Relaxed structures: V4CoNi3Si4

In V4CoNi3Si4, every V atom was replaced by Hf or Ta. Each began in the structure of V4CoNi3Si4, and the atoms and the lattice relaxed within its symmetry.

V4CoNi3Si4 (Pmm2), relaxed in r2SCAN+rVV10:
{"group": "Pmm2", "cell": {"a": 3.796, "b": 3.801, "c": 11.052}, "sites": [["Co", "1a", 0, 0, 0.0052], ["Ni", "1a", 0, 0, 0.486], ["Ni", "1d", 0.5, 0.5, 0.2469], ["Ni", "1d", 0.5, 0.5, 0.7646], ["Si", "1b", 0, 0.5, 0.1261], ["Si", "1b", 0, 0.5, 0.3707], ["Si", "1c", 0.5, 0, 0.372], ["Si", "1c", 0.5, 0, 0.8803], ["V", "1b", 0, 0.5, 0.6119], ["V", "1b", 0, 0.5, 0.8818], ["V", "1c", 0.5, 0, 0.1203], ["V", "1c", 0.5, 0, 0.6342]]}

V4CoNi3Si4 (Pmm2), relaxed in HISS:
{"group": "Pmm2", "cell": {"a": 3.748, "b": 3.788, "c": 11.035}, "sites": [["Co", "1a", 0, 0, 0.0067], ["Ni", "1a", 0, 0, 0.4829], ["Ni", "1d", 0.5, 0.5, 0.2452], ["Ni", "1d", 0.5, 0.5, 0.7697], ["Si", "1b", 0, 0.5, 0.1259], ["Si", "1b", 0, 0.5, 0.3701], ["Si", "1c", 0.5, 0, 0.3705], ["Si", "1c", 0.5, 0, 0.8815], ["V", "1b", 0, 0.5, 0.6102], ["V", "1b", 0, 0.5, 0.8834], ["V", "1c", 0.5, 0, 0.1192], ["V", "1c", 0.5, 0, 0.6347]]}

Hf4CoNi3Si4 (Pmm2), unstable to distortion according to a learned potential, relaxed in PBEsol:
{"group": "Pmm2", "cell": {"a": 4.069, "b": 4.114, "c": 11.452}, "sites": [["Co", "1a", 0, 0, 0.0117], ["Hf", "1b", 0, 0.5, 0.5894], ["Hf", "1b", 0, 0.5, 0.8837], ["Hf", "1c", 0.5, 0, 0.133], ["Hf", "1c", 0.5, 0, 0.6447], ["Ni", "1a", 0, 0, 0.4705], ["Ni", "1d", 0.5, 0.5, 0.261], ["Ni", "1d", 0.5, 0.5, 0.7566], ["Si", "1b", 0, 0.5, 0.1272], ["Si", "1b", 0, 0.5, 0.3498], ["Si", "1c", 0.5, 0, 0.3813], ["Si", "1c", 0.5, 0, 0.891]]}

Hf4CoNi3Si4 (Pmm2), unstable to distortion according to a learned potential, relaxed in r2SCAN+rVV10:
{"group": "Pmm2", "cell": {"a": 4.078, "b": 4.137, "c": 11.441}, "sites": [["Co", "1a", 0, 0, 0.0115], ["Hf", "1b", 0, 0.5, 0.5889], ["Hf", "1b", 0, 0.5, 0.8833], ["Hf", "1c", 0.5, 0, 0.1328], ["Hf", "1c", 0.5, 0, 0.6461], ["Ni", "1a", 0, 0, 0.4722], ["Ni", "1d", 0.5, 0.5, 0.2614], ["Ni", "1d", 0.5, 0.5, 0.7539], ["Si", "1b", 0, 0.5, 0.1278], ["Si", "1b", 0, 0.5, 0.3495], ["Si", "1c", 0.5, 0, 0.3817], ["Si", "1c", 0.5, 0, 0.891]]}

Hf4CoNi3Si4 (Pmm2), unstable to distortion according to a learned potential, relaxed in HSE06:
{"group": "Pmm2", "cell": {"a": 4.097, "b": 4.159, "c": 11.434}, "sites": [["Co", "1a", 0, 0, 0.0129], ["Hf", "1b", 0, 0.5, 0.5839], ["Hf", "1b", 0, 0.5, 0.8834], ["Hf", "1c", 0.5, 0, 0.1335], ["Hf", "1c", 0.5, 0, 0.6502], ["Ni", "1a", 0, 0, 0.4693], ["Ni", "1d", 0.5, 0.5, 0.262], ["Ni", "1d", 0.5, 0.5, 0.7546], ["Si", "1b", 0, 0.5, 0.1273], ["Si", "1b", 0, 0.5, 0.3455], ["Si", "1c", 0.5, 0, 0.3851], ["Si", "1c", 0.5, 0, 0.8924]]}

Hf4CoNi3Si4 (Pmm2), unstable to distortion according to a learned potential, relaxed in HISS:
{"group": "Pmm2", "cell": {"a": 4.087, "b": 4.144, "c": 11.394}, "sites": [["Co", "1a", 0, 0, 0.0135], ["Hf", "1b", 0, 0.5, 0.5824], ["Hf", "1b", 0, 0.5, 0.8837], ["Hf", "1c", 0.5, 0, 0.1334], ["Hf", "1c", 0.5, 0, 0.6515], ["Ni", "1a", 0, 0, 0.4677], ["Ni", "1d", 0.5, 0.5, 0.2621], ["Ni", "1d", 0.5, 0.5, 0.7552], ["Si", "1b", 0, 0.5, 0.1275], ["Si", "1b", 0, 0.5, 0.3442], ["Si", "1c", 0.5, 0, 0.3863], ["Si", "1c", 0.5, 0, 0.8926]]}

Ta4CoNi3Si4 (Pmm2), relaxed in PBEsol:
{"group": "Pmm2", "cell": {"a": 3.93, "b": 3.953, "c": 11.455}, "sites": [["Co", "1a", 0, 0, 0.9915], ["Ni", "1a", 0, 0, 0.5276], ["Ni", "1d", 0.5, 0.5, 0.2302], ["Ni", "1d", 0.5, 0.5, 0.7493], ["Si", "1b", 0, 0.5, 0.1167], ["Si", "1b", 0, 0.5, 0.6291], ["Si", "1c", 0.5, 0, 0.6343], ["Si", "1c", 0.5, 0, 0.8709], ["Ta", "1b", 0, 0.5, 0.3661], ["Ta", "1b", 0, 0.5, 0.8746], ["Ta", "1c", 0.5, 0, 0.1156], ["Ta", "1c", 0.5, 0, 0.3941]]}

Ta4CoNi3Si4 (Pmm2), relaxed in r2SCAN+rVV10:
{"group": "Pmm2", "cell": {"a": 3.936, "b": 3.959, "c": 11.457}, "sites": [["Co", "1a", 0, 0, 0.9912], ["Ni", "1a", 0, 0, 0.5281], ["Ni", "1d", 0.5, 0.5, 0.2298], ["Ni", "1d", 0.5, 0.5, 0.7495], ["Si", "1b", 0, 0.5, 0.1167], ["Si", "1b", 0, 0.5, 0.6288], ["Si", "1c", 0.5, 0, 0.635], ["Si", "1c", 0.5, 0, 0.8702], ["Ta", "1b", 0, 0.5, 0.3657], ["Ta", "1b", 0, 0.5, 0.8749], ["Ta", "1c", 0.5, 0, 0.1152], ["Ta", "1c", 0.5, 0, 0.3951]]}

Ta4CoNi3Si4 (Pmm2), relaxed in HSE06:
{"group": "Pmm2", "cell": {"a": 3.939, "b": 3.961, "c": 11.445}, "sites": [["Co", "1a", 0, 0, 0.9904], ["Ni", "1a", 0, 0, 0.5303], ["Ni", "1d", 0.5, 0.5, 0.2285], ["Ni", "1d", 0.5, 0.5, 0.7489], ["Si", "1b", 0, 0.5, 0.116], ["Si", "1b", 0, 0.5, 0.6281], ["Si", "1c", 0.5, 0, 0.6362], ["Si", "1c", 0.5, 0, 0.8702], ["Ta", "1b", 0, 0.5, 0.3646], ["Ta", "1b", 0, 0.5, 0.8748], ["Ta", "1c", 0.5, 0, 0.1148], ["Ta", "1c", 0.5, 0, 0.397]]}

Ta4CoNi3Si4 (Pmm2), relaxed in HISS:
{"group": "Pmm2", "cell": {"a": 3.929, "b": 3.95, "c": 11.382}, "sites": [["Co", "1a", 0, 0, 0.9899], ["Ni", "1a", 0, 0, 0.5312], ["Ni", "1d", 0.5, 0.5, 0.228], ["Ni", "1d", 0.5, 0.5, 0.7489], ["Si", "1b", 0, 0.5, 0.1158], ["Si", "1b", 0, 0.5, 0.6273], ["Si", "1c", 0.5, 0, 0.6373], ["Si", "1c", 0.5, 0, 0.8699], ["Ta", "1b", 0, 0.5, 0.3642], ["Ta", "1b", 0, 0.5, 0.8748], ["Ta", "1c", 0.5, 0, 0.1146], ["Ta", "1c", 0.5, 0, 0.3981]]}

Hf4CoNi3Si4 (Pmm2), held on the lattice of V4CoNi3Si4, relaxed in r2SCAN:
{"group": "Pmm2", "cell": {"a": 3.804, "b": 3.809, "c": 11.076}, "sites": [["Co", "1a", 0, 0, 0.0117], ["Hf", "1b", 0, 0.5, 0.5931], ["Hf", "1b", 0, 0.5, 0.8846], ["Hf", "1c", 0.5, 0, 0.1317], ["Hf", "1c", 0.5, 0, 0.6415], ["Ni", "1a", 0, 0, 0.466], ["Ni", "1d", 0.5, 0.5, 0.2612], ["Ni", "1d", 0.5, 0.5, 0.7604], ["Si", "1b", 0, 0.5, 0.1292], ["Si", "1b", 0, 0.5, 0.3521], ["Si", "1c", 0.5, 0, 0.3787], ["Si", "1c", 0.5, 0, 0.8898]]}

Hf4CoNi3Si4 (Pmm2), held on the lattice of V4CoNi3Si4, relaxed in PBEsol:
{"group": "Pmm2", "cell": {"a": 3.783, "b": 3.795, "c": 11.065}, "sites": [["Co", "1a", 0, 0, 0.0112], ["Hf", "1b", 0, 0.5, 0.5956], ["Hf", "1b", 0, 0.5, 0.8848], ["Hf", "1c", 0.5, 0, 0.1316], ["Hf", "1c", 0.5, 0, 0.6393], ["Ni", "1a", 0, 0, 0.4663], ["Ni", "1d", 0.5, 0.5, 0.2608], ["Ni", "1d", 0.5, 0.5, 0.7609], ["Si", "1b", 0, 0.5, 0.1289], ["Si", "1b", 0, 0.5, 0.3539], ["Si", "1c", 0.5, 0, 0.3778], ["Si", "1c", 0.5, 0, 0.8889]]}

Hf4CoNi3Si4 (Pmm2), held on the lattice of V4CoNi3Si4, relaxed in r2SCAN+rVV10:
{"group": "Pmm2", "cell": {"a": 3.796, "b": 3.801, "c": 11.053}, "sites": [["Co", "1a", 0, 0, 0.0115], ["Hf", "1b", 0, 0.5, 0.5935], ["Hf", "1b", 0, 0.5, 0.8845], ["Hf", "1c", 0.5, 0, 0.1317], ["Hf", "1c", 0.5, 0, 0.6413], ["Ni", "1a", 0, 0, 0.4662], ["Ni", "1d", 0.5, 0.5, 0.2612], ["Ni", "1d", 0.5, 0.5, 0.7604], ["Si", "1b", 0, 0.5, 0.1292], ["Si", "1b", 0, 0.5, 0.3523], ["Si", "1c", 0.5, 0, 0.3787], ["Si", "1c", 0.5, 0, 0.8897]]}

Hf4CoNi3Si4 (Pmm2), held on the lattice of V4CoNi3Si4, relaxed in HSE06:
{"group": "Pmm2", "cell": {"a": 3.769, "b": 3.801, "c": 11.07}, "sites": [["Co", "1a", 0, 0, 0.0125], ["Hf", "1b", 0, 0.5, 0.5887], ["Hf", "1b", 0, 0.5, 0.885], ["Hf", "1c", 0.5, 0, 0.1327], ["Hf", "1c", 0.5, 0, 0.6447], ["Ni", "1a", 0, 0, 0.4644], ["Ni", "1d", 0.5, 0.5, 0.2616], ["Ni", "1d", 0.5, 0.5, 0.7612], ["Si", "1b", 0, 0.5, 0.1284], ["Si", "1b", 0, 0.5, 0.3497], ["Si", "1c", 0.5, 0, 0.3802], ["Si", "1c", 0.5, 0, 0.891]]}

Hf4CoNi3Si4 (Pmm2), held on the lattice of V4CoNi3Si4, relaxed in HISS:
{"group": "Pmm2", "cell": {"a": 3.748, "b": 3.788, "c": 11.037}, "sites": [["Co", "1a", 0, 0, 0.0129], ["Hf", "1b", 0, 0.5, 0.5867], ["Hf", "1b", 0, 0.5, 0.8853], ["Hf", "1c", 0.5, 0, 0.1328], ["Hf", "1c", 0.5, 0, 0.6461], ["Ni", "1a", 0, 0, 0.464], ["Ni", "1d", 0.5, 0.5, 0.2616], ["Ni", "1d", 0.5, 0.5, 0.7614], ["Si", "1b", 0, 0.5, 0.1283], ["Si", "1b", 0, 0.5, 0.3485], ["Si", "1c", 0.5, 0, 0.3809], ["Si", "1c", 0.5, 0, 0.8914]]}
